EuAl2S4 (Cccm)

The starting structure is Materials Project mp-1103889.

Method
VASP relaxed the atoms and the lattice in PBE+U, with PBE PAW potentials (Al, S, Eu), a 520 eV cutoff, Gaussian smearing of 0.05 eV, U = 6 eV on Eu f and 5×5×2 k-points along the computed cell's own vectors. The spins are collinear and spin–orbit coupling is left out, so no moment has an orbital part. An atom's moment is the part within a sphere round it, so the atoms' moments needn't add up to the cell's. In a test, a search of spin orders like the one below ended with antiparallel spins for three in four known antiferromagnets, and with parallel ones for seven in eight ferromagnets.

Computing times, on virtual CPUs of a shared Intel Xeon server
Method | k-points | Work | Runs | Total CPU time
PBE+U (VASP) | 5×5×2 | 1 cell of 14 atoms, relaxed | 6 | 9.4 h
A total includes any relaxation, mostly from another method's geometry, and further runs for band edges, spin states, other properties or references, whose cells and meshes can differ.

The PBE+U formation energy is against the pure elements, each relaxed by the same method. It includes the fitted corrections of Wang et al. (2021) that the Materials Project uses: −0.503 eV for each S. In a test on known compounds, such values lay typically 0.05 eV per atom from measured enthalpies, and over 0.18 in one case of ten. It doesn't show whether the crystal is stable against other compounds.

Structure
The crystal is orthorhombic (Cccm). Its 14-atom cell in POSCAR format:
EuAl2S4
1.0
2.9823 -5.2771 0
2.9823 5.2771 0
0 0 10.5864
Al S Eu
4 8 2
Direct
0.7619 0.2401 0
0.2381 0.7599 0
0.7599 0.2381 0.5
0.2401 0.7619 0.5
0.3552 0.1793 0
0.6448 0.8207 0
0.8207 0.6448 0.5
0.1793 0.3552 0.5
0.5 0 0.3375
0 0.5 0.1625
0.5 0 0.6625
0 0.5 0.8375
0.5 0.5 0.25
0.5 0.5 0.75

Spin moments in μB, in the same order of atoms:
PBE+U: 0.00 0.00 0.00 0.00 −0.01 −0.01 −0.01 −0.01 −0.01 −0.01 −0.01 −0.01 6.74 6.74

Results
Net spin moment of the 14-atom cell: PBE+U gives 14.00 μB
Formation energy: PBE+U gives −1.732 eV/atom
Volume: PBE+U gives 23.80 Å³ per atom

In PBE+U the state given has parallel spins, and a gap at the computed k-points. Its spins started with sizes of 7 μB on Eu. The crystal was first relaxed from a start with parallel spins, and two other patterns of signs were then tried at that geometry. The first state is the one given. The nearest other had antiparallel spins that cancel, and lay within 1 meV per atom of Eu of it, above or below. So small a difference leaves the true order open. The relaxation kept the symmetry of the atoms and their starting spins. Any distortions of under 0.02 Å were then averaged out.